Relaxed structures: Na2CdSnO4

One point defect at a time was put into Na2CdSnO4: O vacancy (next to 1 Cd, 3 Na and 2 Sn); Na vacancy (site 1 of 2); Na interstitial. The perfect cell has 32 atoms. Its lattice was held, and the atoms relaxed.

Na2CdSnO4 (P2/m), relaxed in r2SCAN:
{"group": "P2/m", "cell": {"a": 5.731, "b": 3.22, "c": 5.751, "beta": 109.73}, "sites": [["Cd", "1f", 0, 0.5, 0.5], ["Na", "1a", 0, 0, 0], ["Na", "1e", 0.5, 0.5, 0], ["O", "2m", 0.2738, 0, 0.7105], ["O", "2n", 0.2842, 0.5, 0.2836], ["Sn", "1g", 0.5, 0, 0.5]]}

Na2CdSnO4 (P2/m), relaxed in PBEsol:
{"group": "P2/m", "cell": {"a": 5.726, "b": 3.222, "c": 5.773, "beta": 109.73}, "sites": [["Cd", "1f", 0, 0.5, 0.5], ["Na", "1a", 0, 0, 0], ["Na", "1e", 0.5, 0.5, 0], ["O", "2m", 0.2725, 0, 0.7101], ["O", "2n", 0.2832, 0.5, 0.283], ["Sn", "1g", 0.5, 0, 0.5]]}

Na2CdSnO4 (P2/m), relaxed in r2SCAN+D3(BJ):
{"group": "P2/m", "cell": {"a": 5.703, "b": 3.208, "c": 5.705, "beta": 109.67}, "sites": [["Cd", "1e", 0.5, 0.5, 0], ["Na", "1a", 0, 0, 0], ["Na", "1f", 0, 0.5, 0.5], ["O", "2m", 0.2874, 0, 0.7264], ["O", "2n", 0.2823, 0.5, 0.2836], ["Sn", "1g", 0.5, 0, 0.5]]}

A neutral O vacancy (next to 1 Cd, 3 Na and 2 Sn) in Na2CdSnO4 (P2/m), 32-atom cell, relaxed in r2SCAN:
31
Lattice="3.7796 0 5.4201 -5.7307 6.4395 -0.0106 -5.7307 -6.4395 -0.0106" pbc="T T T"
Na -8.606 -1.593 -0.009
Na -2.876 -1.627 0.001
Na -2.86 1.61 0.005
O -4.671 -1.581 1.519
O -7.864 0.024 1.547
O -4.644 1.61 1.532
O -4.671 4.801 1.519
O -2.134 -3.244 1.558
O -2.11 -0.008 1.559
O -2.11 3.228 1.559
Sn -3.862 -6.406 2.707
Sn -3.862 -3.253 2.707
Cd -6.704 -1.588 2.696
Cd -0.973 -1.632 2.706
Sn -3.834 -0.002 2.69
Cd -6.703 1.61 2.727
Cd -0.936 1.61 2.662
Sn -3.834 3.222 2.69
O -3.047 -1.635 3.846
O -2.989 1.61 3.848
O -3.047 4.855 3.846
O -5.591 -3.214 3.869
O -5.531 0.008 3.853
O 0.14 -0.005 3.88
O -5.531 3.212 3.853
O -2.974 -4.83 3.969
Na -2.034 -3.109 5.385
Na -1.913 0.028 5.39
Na -4.752 1.61 5.386
Na -1.913 3.192 5.39
Na -2.034 6.328 5.385

A neutral O vacancy (next to 1 Cd, 3 Na and 2 Sn) in Na2CdSnO4 (P2/m), 32-atom cell, relaxed in PBEsol:
31
Lattice="3.7723 0 5.4376 -5.7264 6.4439 -0.0059 -5.7264 -6.4439 -0.0059" pbc="T T T"
Na -8.6 -1.596 -0.003
Na -2.874 -1.626 0.003
Na -2.856 1.611 0.007
O -4.673 -1.584 1.526
O -4.648 1.611 1.537
O -4.673 4.806 1.526
O -2.127 -3.248 1.565
O -7.854 0.026 1.559
O -2.103 -0.007 1.569
O -2.103 3.229 1.569
Sn -3.857 -3.25 2.725
Cd -6.7 -1.59 2.707
Cd -0.974 -1.632 2.713
Sn -3.835 -0.001 2.703
Sn 1.869 0.028 2.731
Cd -6.7 1.611 2.742
Cd -0.948 1.611 2.683
Sn -3.835 3.223 2.703
O -5.598 -3.22 3.882
O -3.043 -1.636 3.867
O -5.538 0.006 3.87
O 0.129 -0.002 3.888
O -2.988 1.611 3.869
O -5.538 3.216 3.87
O -3.043 4.858 3.867
O -2.969 -4.833 3.988
Na -2.026 -3.117 5.408
Na -1.922 0.026 5.415
Na -4.755 1.611 5.411
Na -1.922 3.196 5.415
Na -2.026 6.339 5.408

A neutral O vacancy (next to 1 Cd, 3 Na and 2 Sn) in Na2CdSnO4 (P2/m), 32-atom cell, relaxed in r2SCAN+D3(BJ):
31
Lattice="3.7691 0 5.3818 -5.705 6.4165 -0.0173 -5.705 -6.4165 -0.0173" pbc="T T T"
Na -8.566 -1.591 -0.019
Na -2.861 -1.618 -0.002
Na -2.849 1.604 0.002
O -2.118 -3.231 1.532
O -4.649 -1.577 1.496
O -7.823 0.023 1.514
O -2.094 -0.008 1.534
O -4.624 1.604 1.509
O -2.094 3.216 1.534
O -4.649 4.785 1.496
Cd -0.919 1.604 2.628
Sn -3.844 -6.38 2.679
Sn -3.844 -3.245 2.679
Cd -6.672 -1.583 2.667
Cd -0.967 -1.626 2.685
Sn -3.813 -0.002 2.666
Cd -6.67 1.604 2.695
Sn -3.813 3.21 2.666
O -5.567 -3.203 3.843
O -3.029 -1.63 3.819
O -5.509 0.008 3.829
O -2.969 1.604 3.82
O -5.509 3.201 3.829
O -3.029 4.838 3.819
O -2.954 -4.812 3.942
O 0.138 -0.005 3.861
Na -2.008 -3.1 5.338
Na -1.903 0.028 5.346
Na -4.73 1.604 5.341
Na -1.903 3.18 5.346
Na -2.008 6.308 5.338

A neutral Na vacancy (site 1 of 2) in Na2CdSnO4 (P2/m), 32-atom cell, spin-polarized, relaxed in r2SCAN:
{"group": "C2/m", "cell": {"a": 11.461, "b": 12.879, "c": 6.608, "beta": 125.0}, "sites": [["Cd", "8j", 0.2451, 0.1241, 0.4911], ["Na", "2b", 0, 0.5, 0], ["Na", "4g", 0, 0.241, 0], ["Na", "8j", 0.2455, 0.123, 0.9994], ["O", "4i", 0.2151, 0.5, 0.7025], ["O", "4i", 0.2207, 0, 0.7082], ["O", "8j", 0.0005, 0.128, 0.708], ["O", "8j", 0.0011, 0.3746, 0.7162], ["O", "8j", 0.2225, 0.2508, 0.7103], ["Sn", "2c", 0, 0, 0.5], ["Sn", "2d", 0, 0.5, 0.5], ["Sn", "4h", 0, 0.2512, 0.5]]}

A neutral Na vacancy (site 1 of 2) in Na2CdSnO4 (P2/m), 32-atom cell, spin-polarized, relaxed in PBEsol:
{"group": "C2/m", "cell": {"a": 11.453, "b": 12.888, "c": 6.618, "beta": 124.81}, "sites": [["Cd", "8j", 0.2457, 0.1242, 0.4926], ["Na", "2b", 0, 0.5, 0], ["Na", "4g", 0, 0.2405, 0], ["Na", "8j", 0.2451, 0.1229, 0.9998], ["O", "4i", 0.2156, 0.5, 0.7012], ["O", "4i", 0.2211, 0, 0.7082], ["O", "8j", 0.0001, 0.1279, 0.2917], ["O", "8j", 0.0011, 0.3746, 0.7171], ["O", "8j", 0.2229, 0.2509, 0.7098], ["Sn", "2c", 0, 0, 0.5], ["Sn", "2d", 0, 0.5, 0.5], ["Sn", "4h", 0, 0.2511, 0.5]]}

A neutral Na vacancy (site 1 of 2) in Na2CdSnO4 (P2/m), 32-atom cell, spin-polarized, relaxed in r2SCAN+D3(BJ):
{"group": "C2/m", "cell": {"a": 11.406, "b": 12.833, "c": 6.57, "beta": 125.15}, "sites": [["Cd", "8j", 0.2449, 0.124, 0.9996], ["Na", "2b", 0, 0.5, 0], ["Na", "4g", 0, 0.2417, 0], ["Na", "8j", 0.2458, 0.1231, 0.4923], ["O", "4i", 0.2162, 0.5, 0.7272], ["O", "4i", 0.2219, 0, 0.7337], ["O", "8j", 0.001, 0.1279, 0.2924], ["O", "8j", 0.0013, 0.3746, 0.2851], ["O", "8j", 0.2235, 0.2506, 0.7347], ["Sn", "2c", 0, 0, 0.5], ["Sn", "2d", 0, 0.5, 0.5], ["Sn", "4h", 0, 0.2511, 0.5]]}

A neutral Na interstitial in Na2CdSnO4 (P2/m), 32-atom cell, relaxed in r2SCAN:
33
Lattice="3.7796 0 5.4201 -5.7307 6.4395 -0.0106 -5.7307 -6.4395 -0.0106" pbc="T T T"
Na -2.906 -1.61 0.007
Na -8.53 1.545 -0.003
Na -2.8 1.674 0.008
Na -0.187 -0.022 0.114
Na -5.918 3.242 0.103
Na -6.64 -1.61 0.522
O -4.641 -4.862 1.512
O -2.128 -3.233 1.535
O -4.684 -1.61 1.523
O -2.128 0.013 1.535
O -4.641 1.642 1.512
O -7.868 -0.089 1.571
O -2.137 3.309 1.581
O -4.721 4.83 1.556
Cd -6.705 1.561 2.618
Cd -0.975 1.658 2.629
Sn -3.842 -3.229 2.682
Cd -0.993 -1.61 2.729
Sn -3.842 0.009 2.682
Sn 1.869 -0.004 2.727
Sn -3.861 3.224 2.717
Cd -6.769 -1.61 3.065
O -3.044 -1.61 3.83
O -5.568 3.187 3.847
O -3.005 -4.846 3.864
O -5.536 -3.257 3.869
O -5.536 0.038 3.869
O 0.163 0.032 3.858
O -3.005 1.626 3.864
O -3.095 4.83 3.947
Na -1.574 -3.605 5.205
Na -1.574 0.385 5.205
Na -5.115 -1.61 5.39

A neutral Na interstitial in Na2CdSnO4 (P2/m), 32-atom cell, relaxed in PBEsol:
33
Lattice="3.7723 0 5.4376 -5.7264 6.4439 -0.0059 -5.7264 -6.4439 -0.0059" pbc="T T T"
Na -2.905 -1.611 0.01
Na -8.519 1.542 0.006
Na -2.792 1.68 0.012
Na -0.19 -0.026 0.119
Na -5.916 3.248 0.113
Na -6.627 -1.611 0.53
O -4.643 -4.865 1.518
O -2.12 -3.236 1.547
O -4.678 -1.611 1.534
O -2.12 0.014 1.547
O -4.643 1.643 1.518
O -7.857 -0.091 1.586
O -2.131 3.313 1.592
O -4.725 4.833 1.567
Cd -6.702 1.561 2.63
Cd -0.976 1.661 2.636
Sn -3.842 -3.23 2.696
Cd -0.996 -1.611 2.745
Sn -3.842 0.008 2.696
Sn 1.866 -0.004 2.737
Sn -3.861 3.226 2.731
Cd -6.771 -1.611 3.082
O -3.003 -4.849 3.882
O -5.545 -3.261 3.886
O -3.04 -1.611 3.852
O -5.545 0.039 3.886
O 0.155 0.033 3.869
O -3.003 1.627 3.882
O -5.572 3.189 3.863
O -3.091 4.833 3.97
Na -1.571 -3.622 5.216
Na -1.571 0.4 5.216
Na -5.133 -1.611 5.414

A neutral Na interstitial in Na2CdSnO4 (P2/m), 32-atom cell, relaxed in r2SCAN+D3(BJ):
33
Lattice="3.7691 0 5.3818 -5.705 6.4165 -0.0173 -5.705 -6.4165 -0.0173" pbc="T T T"
Na -2.894 -1.604 0.004
Na -8.495 1.547 -0.013
Na -2.79 1.661 0.005
Na -0.171 -0.019 0.105
Na -5.876 3.227 0.088
Na -6.605 -1.604 0.509
O -4.618 -4.847 1.487
O -2.113 -3.22 1.511
O -4.665 -1.604 1.501
O -7.824 -0.087 1.538
O -2.113 0.012 1.511
O -4.618 1.639 1.487
O -4.696 4.812 1.529
O -2.119 3.295 1.556
Cd -6.673 1.56 2.59
Cd -0.968 1.649 2.607
Sn -3.824 -3.219 2.656
Cd -0.986 -1.604 2.704
Sn -3.824 0.011 2.656
Sn 1.865 -0.005 2.708
Sn -3.84 3.214 2.69
Cd -6.732 -1.604 3.037
O -2.987 -4.829 3.837
O -5.514 -3.25 3.844
O -3.03 -1.604 3.799
O -5.514 0.042 3.844
O 0.162 0.03 3.837
O -2.987 1.621 3.837
O -5.543 3.178 3.82
O -3.076 4.812 3.919
Na -1.577 -3.584 5.171
Na -1.577 0.376 5.171
Na -5.073 -1.604 5.34
